Relaxed structures: Ge3N4

One point defect at a time was put into Ge3N4: N vacancy (site 1 of 2); Ge vacancy; N interstitial. The perfect cell has 28 atoms. Its lattice was held, and the atoms relaxed.

A neutral N vacancy (site 1 of 2) in Ge3N4 (P63/m), 28-atom cell, spin-polarized, relaxed in PBEsol (GPAW):
{"group": "P-6", "cell": {"a": 8.094, "c": 6.196}, "sites": [["Ge", "3j", 0.4227, 0.2417, 0], ["Ge", "3k", 0.4048, 0.2339, 0.5], ["Ge", "6l", 0.1727, 0.4059, 0.2489], ["N", "1f", "2/3", "1/3", 0.5], ["N", "2h", "1/3", "2/3", 0.2497], ["N", "3j", 0.0271, 0.3217, 0], ["N", "3k", 0.0299, 0.3236, 0.5], ["N", "6l", 0.3405, 0.3103, 0.2485]]}
